Relaxed structures: TaTe2

Biaxial strain was applied to TaTe2 in the (100) plane. Positive strain is tensile. The atoms and the rest of the lattice relaxed, so that the only stress is the imposed one.

TaTe2 (C2/m), relaxed in rev-vdW-DF2 (VASP):
{"group": "C2/m", "cell": {"a": 14.821, "b": 3.642, "c": 9.428, "beta": 111.15}, "sites": [["Ta", "2a", 0, 0, 0], ["Ta", "4i", 0.1379, 0.5, 0.2887], ["Te", "4i", 0.0036, 0, 0.3085], ["Te", "4i", 0.1493, 0.5, 0.0115], ["Te", "4i", 0.204, 0.5, 0.6199]]}

TaTe2 (C2/m), -3% biaxial strain in the (100) plane, relaxed in r2SCAN+D3(BJ) (VASP):
{"group": "C2/m", "cell": {"a": 15.1, "b": 3.552, "c": 9.159, "beta": 109.71}, "sites": [["Ta", "2a", 0, 0, 0], ["Ta", "4i", 0.1392, 0.5, 0.2899], ["Te", "4i", 0.0078, 0, 0.3152], ["Te", "4i", 0.1456, 0.5, 0.0033], ["Te", "4i", 0.2065, 0.5, 0.6263]]}

TaTe2 (C2/m), -3% biaxial strain in the (100) plane, relaxed in rev-vdW-DF2 (VASP):
{"group": "C2/m", "cell": {"a": 15.098, "b": 3.533, "c": 9.144, "beta": 109.6}, "sites": [["Ta", "2a", 0, 0, 0], ["Ta", "4i", 0.1382, 0.5, 0.2887], ["Te", "4i", 0.0058, 0, 0.3163], ["Te", "4i", 0.1471, 0.5, 0.0014], ["Te", "4i", 0.2056, 0.5, 0.6261]]}

TaTe2 (C2/m), -1.5% biaxial strain in the (100) plane, relaxed in r2SCAN+D3(BJ) (VASP):
{"group": "C2/m", "cell": {"a": 14.949, "b": 3.607, "c": 9.301, "beta": 110.42}, "sites": [["Ta", "2a", 0, 0, 0], ["Ta", "4i", 0.1391, 0.5, 0.2899], ["Te", "4i", 0.0067, 0, 0.3112], ["Te", "4i", 0.1468, 0.5, 0.0083], ["Te", "4i", 0.2055, 0.5, 0.6232]]}

TaTe2 (C2/m), -1.5% biaxial strain in the (100) plane, relaxed in rev-vdW-DF2 (VASP):
{"group": "C2/m", "cell": {"a": 14.958, "b": 3.588, "c": 9.285, "beta": 110.34}, "sites": [["Ta", "2a", 0, 0, 0], ["Ta", "4i", 0.1381, 0.5, 0.2886], ["Te", "4i", 0.0048, 0, 0.3126], ["Te", "4i", 0.1482, 0.5, 0.0063], ["Te", "4i", 0.2048, 0.5, 0.623]]}

TaTe2 (C2/m), +1.5% biaxial strain in the (100) plane, relaxed in r2SCAN+D3(BJ) (VASP):
{"group": "C2/m", "cell": {"a": 14.687, "b": 3.717, "c": 9.585, "beta": 112.05}, "sites": [["Ta", "2a", 0, 0, 0], ["Ta", "4i", 0.1387, 0.5, 0.2905], ["Te", "4i", 0.0041, 0, 0.3023], ["Te", "4i", 0.1491, 0.5, 0.0188], ["Te", "4i", 0.2037, 0.5, 0.6172]]}

TaTe2 (C2/m), +1.5% biaxial strain in the (100) plane, relaxed in rev-vdW-DF2 (VASP):
{"group": "C2/m", "cell": {"a": 14.697, "b": 3.697, "c": 9.569, "beta": 112.02}, "sites": [["Ta", "2a", 0, 0, 0], ["Ta", "4i", 0.1377, 0.5, 0.2888], ["Te", "4i", 0.0024, 0, 0.3042], ["Te", "4i", 0.1504, 0.5, 0.0166], ["Te", "4i", 0.2031, 0.5, 0.6169]]}

TaTe2 (C2/m), +3% biaxial strain in the (100) plane, relaxed in r2SCAN+D3(BJ) (VASP):
{"group": "C2/m", "cell": {"a": 14.568, "b": 3.771, "c": 9.727, "beta": 112.94}, "sites": [["Ta", "2a", 0, 0, 0], ["Ta", "4i", 0.1383, 0.5, 0.2907], ["Te", "4i", 0.0027, 0, 0.2978], ["Te", "4i", 0.1503, 0.5, 0.0241], ["Te", "4i", 0.2029, 0.5, 0.6141]]}

TaTe2 (C2/m), +3% biaxial strain in the (100) plane, relaxed in rev-vdW-DF2 (VASP):
{"group": "C2/m", "cell": {"a": 14.577, "b": 3.752, "c": 9.71, "beta": 112.92}, "sites": [["Ta", "2a", 0, 0, 0], ["Ta", "4i", 0.1373, 0.5, 0.2889], ["Te", "4i", 0.001, 0, 0.2996], ["Te", "4i", 0.1516, 0.5, 0.0218], ["Te", "4i", 0.2023, 0.5, 0.6138]]}

TaTe2 (C2/m), +3% biaxial strain in the (100) plane, other dimensions held, relaxed in r2SCAN+D3(BJ) (VASP):
{"group": "C2/m", "cell": {"a": 14.87, "b": 3.771, "c": 9.727, "beta": 111.8}, "sites": [["Ta", "2a", 0, 0, 0], ["Ta", "4i", 0.1397, 0.5, 0.2916], ["Te", "4i", 0.0064, 0, 0.2996], ["Te", "4i", 0.1468, 0.5, 0.0207], ["Te", "4i", 0.2054, 0.5, 0.6166]]}

TaTe2 (C2/m), +3% biaxial strain in the (100) plane, other dimensions held, relaxed in rev-vdW-DF2 (VASP):
{"group": "C2/m", "cell": {"a": 14.88, "b": 3.752, "c": 9.71, "beta": 111.73}, "sites": [["Ta", "2a", 0, 0, 0], ["Ta", "4i", 0.1383, 0.5, 0.2896], ["Te", "4i", 0.0044, 0, 0.3013], ["Te", "4i", 0.1481, 0.5, 0.0184], ["Te", "4i", 0.2049, 0.5, 0.6161]]}
